Relaxed structures: HfSnSe4

In a sheet of HfSnSe4, a fraction x of the Hf atoms was replaced by Zr. Every composition used one cell of 18 atoms with 3 of these sites, and the atoms and the in-plane lattice relaxed.

A sheet of Hf2ZrSn3Se12, relaxed in PBE (Quantum ESPRESSO):
18
Lattice="6.7611 7.5792 0 -6.7513 3.7809 0 0 0 16.1874" pbc="T T F"
Se -1.065 1.907 6.496
Se -4.519 3.779 6.495
Se 2.218 3.792 6.507
Se -1.047 5.68 6.496
Se 2.222 7.57 6.512
Se -1.066 9.452 6.502
Zr 0 0 8.094
Sn -3.376 1.89 8.094
Hf 0.006 3.785 8.094
Sn -3.363 5.677 8.078
Sn 3.373 5.683 8.11
Hf 0.004 7.575 8.093
Se 1.076 1.908 9.686
Se -2.212 3.79 9.676
Se 1.057 5.68 9.691
Se -2.208 7.568 9.681
Se 4.529 7.582 9.692
Se 1.074 9.453 9.691

A sheet of HfZr2Sn3Se12, relaxed in PBE (Quantum ESPRESSO):
18
Lattice="6.7709 7.5876 0 -6.7612 3.7852 0 0 0 16.1893" pbc="T T F"
Se -1.065 1.881 6.497
Se -4.541 3.789 6.515
Se 2.241 3.783 6.502
Se -1.079 5.688 6.501
Se 2.243 7.587 6.496
Se -1.048 9.491 6.491
Hf 0 0 8.095
Sn -3.381 1.893 8.095
Zr -0.001 3.795 8.09
Sn -3.391 5.683 8.118
Sn 3.401 5.69 8.072
Zr 0.011 7.578 8.099
Se 1.058 1.882 9.698
Se -2.233 3.786 9.693
Se 1.088 5.685 9.688
Se -2.231 7.59 9.687
Se 4.551 7.584 9.674
Se 1.075 9.492 9.693
